Relaxed structures: La2Rh4GaSn3

In La2Rh4GaSn3, one Sn atom in 9 (4-fold site) was replaced by As, Pb or Bi. All runs used one cell of 30 atoms, in which the atoms and the lattice relaxed.

La2Rh4GaSn3 (C222), relaxed in r2SCAN:
{"group": "C222", "cell": {"a": 6.307, "b": 6.309, "c": 10.634}, "sites": [["Ga", "2c", 0, 0.5, 0.5], ["La", "4k", 0.25, 0.25, 0.7455], ["Rh", "2a", 0, 0, 0], ["Rh", "2b", 0, 0.5, 0], ["Rh", "4k", 0.25, 0.25, 0.3745], ["Sn", "2d", 0, 0, 0.5], ["Sn", "4k", 0.25, 0.25, 0.1303]]}

La2Rh4GaSn3 (C222), relaxed in PBEsol:
{"group": "C222", "cell": {"a": 6.234, "b": 6.237, "c": 10.629}, "sites": [["Ga", "2c", 0, 0.5, 0.5], ["La", "4k", 0.25, 0.25, 0.7452], ["Rh", "2a", 0, 0, 0], ["Rh", "2b", 0, 0.5, 0], ["Rh", "4k", 0.25, 0.25, 0.3736], ["Sn", "2d", 0, 0, 0.5], ["Sn", "4k", 0.25, 0.25, 0.1312]]}

As substituting for Sn (4-fold site) in La2Rh4GaSn3 (C222), 1 in 9, relaxed in r2SCAN:
{"group": "C222", "cell": {"a": 6.323, "b": 18.999, "c": 10.426}, "sites": [["As", "2d", 0, 0, 0.5], ["Ga", "2c", 0, 0.5, 0.5], ["Ga", "4h", 0, 0.1734, 0.5], ["La", "4k", 0.25, 0.25, 0.751], ["La", "8l", 0.2426, 0.0831, 0.2607], ["Rh", "2a", 0, 0, 0], ["Rh", "2b", 0, 0.5, 0], ["Rh", "4g", 0, 0.1628, 0], ["Rh", "4g", 0, 0.3365, 0], ["Rh", "4k", 0.25, 0.25, 0.3712], ["Rh", "8l", 0.2322, 0.0805, 0.6121], ["Sn", "4h", 0, 0.3338, 0.5], ["Sn", "4k", 0.25, 0.25, 0.1241], ["Sn", "8l", 0.247, 0.4186, 0.863]]}

As substituting for Sn (4-fold site) in La2Rh4GaSn3 (C222), 1 in 9, relaxed in PBEsol:
{"group": "C222", "cell": {"a": 6.256, "b": 18.822, "c": 10.386}, "sites": [["As", "2d", 0, 0, 0.5], ["Ga", "2c", 0, 0.5, 0.5], ["Ga", "4h", 0, 0.1741, 0.5], ["La", "4k", 0.25, 0.25, 0.7529], ["La", "8l", 0.2431, 0.0839, 0.2609], ["Rh", "2a", 0, 0, 0], ["Rh", "2b", 0, 0.5, 0], ["Rh", "4g", 0, 0.1614, 0], ["Rh", "4g", 0, 0.3379, 0], ["Rh", "4k", 0.25, 0.25, 0.3683], ["Rh", "8l", 0.2307, 0.081, 0.611], ["Sn", "4h", 0, 0.3331, 0.5], ["Sn", "4k", 0.25, 0.25, 0.1222], ["Sn", "8l", 0.2469, 0.4194, 0.8603]]}

Pb substituting for Sn (4-fold site) in La2Rh4GaSn3 (C222), 1 in 9, relaxed in r2SCAN:
{"group": "C222", "cell": {"a": 6.313, "b": 18.955, "c": 10.664}, "sites": [["Ga", "2c", 0, 0.5, 0.5], ["Ga", "4h", 0, 0.17, 0.5], ["La", "4k", 0.25, 0.25, 0.7514], ["La", "8l", 0.2472, 0.414, 0.2563], ["Pb", "2d", 0, 0, 0.5], ["Rh", "2a", 0, 0, 0], ["Rh", "2b", 0, 0.5, 0], ["Rh", "4g", 0, 0.1635, 0], ["Rh", "4g", 0, 0.3368, 0], ["Rh", "4k", 0.25, 0.25, 0.3653], ["Rh", "8l", 0.2437, 0.4127, 0.6236], ["Sn", "4h", 0, 0.3283, 0.5], ["Sn", "4k", 0.25, 0.25, 0.122], ["Sn", "8l", 0.2492, 0.081, 0.8666]]}

Pb substituting for Sn (4-fold site) in La2Rh4GaSn3 (C222), 1 in 9, relaxed in PBEsol:
{"group": "C222", "cell": {"a": 6.223, "b": 18.765, "c": 10.668}, "sites": [["Ga", "2c", 0, 0.5, 0.5], ["Ga", "4h", 0, 0.1705, 0.5], ["La", "4k", 0.25, 0.25, 0.7549], ["La", "8l", 0.2472, 0.4122, 0.258], ["Pb", "2d", 0, 0, 0.5], ["Rh", "2a", 0, 0, 0], ["Rh", "2b", 0, 0.5, 0], ["Rh", "4g", 0, 0.1609, 0], ["Rh", "4g", 0, 0.3394, 0], ["Rh", "4k", 0.25, 0.25, 0.3594], ["Rh", "8l", 0.2427, 0.4118, 0.6221], ["Sn", "4h", 0, 0.326, 0.5], ["Sn", "4k", 0.25, 0.25, 0.1176], ["Sn", "8l", 0.249, 0.0794, 0.8628]]}

Bi substituting for Sn (4-fold site) in La2Rh4GaSn3 (C222), 1 in 9, relaxed in r2SCAN:
{"group": "C222", "cell": {"a": 6.331, "b": 18.992, "c": 10.626}, "sites": [["Bi", "2d", 0, 0, 0.5], ["Ga", "2c", 0, 0.5, 0.5], ["Ga", "4h", 0, 0.171, 0.5], ["La", "4k", 0.25, 0.25, 0.7508], ["La", "8l", 0.2475, 0.414, 0.2564], ["Rh", "2a", 0, 0, 0], ["Rh", "2b", 0, 0.5, 0], ["Rh", "4g", 0, 0.1638, 0], ["Rh", "4g", 0, 0.3364, 0], ["Rh", "4k", 0.25, 0.25, 0.3665], ["Rh", "8l", 0.2441, 0.4131, 0.6229], ["Sn", "4h", 0, 0.329, 0.5], ["Sn", "4k", 0.25, 0.25, 0.1227], ["Sn", "8l", 0.2496, 0.0814, 0.8669]]}

Bi substituting for Sn (4-fold site) in La2Rh4GaSn3 (C222), 1 in 9, relaxed in PBEsol:
{"group": "C222", "cell": {"a": 6.256, "b": 18.79, "c": 10.613}, "sites": [["Bi", "2d", 0, 0, 0.5], ["Ga", "2c", 0, 0.5, 0.5], ["Ga", "4h", 0, 0.1714, 0.5], ["La", "4k", 0.25, 0.25, 0.7534], ["La", "8l", 0.2475, 0.4128, 0.2575], ["Rh", "2a", 0, 0, 0], ["Rh", "2b", 0, 0.5, 0], ["Rh", "4g", 0, 0.1619, 0], ["Rh", "4g", 0, 0.3383, 0], ["Rh", "4k", 0.25, 0.25, 0.3621], ["Rh", "8l", 0.2442, 0.4124, 0.6217], ["Sn", "4h", 0, 0.3273, 0.5], ["Sn", "4k", 0.25, 0.25, 0.1196], ["Sn", "8l", 0.2495, 0.0801, 0.8638]]}
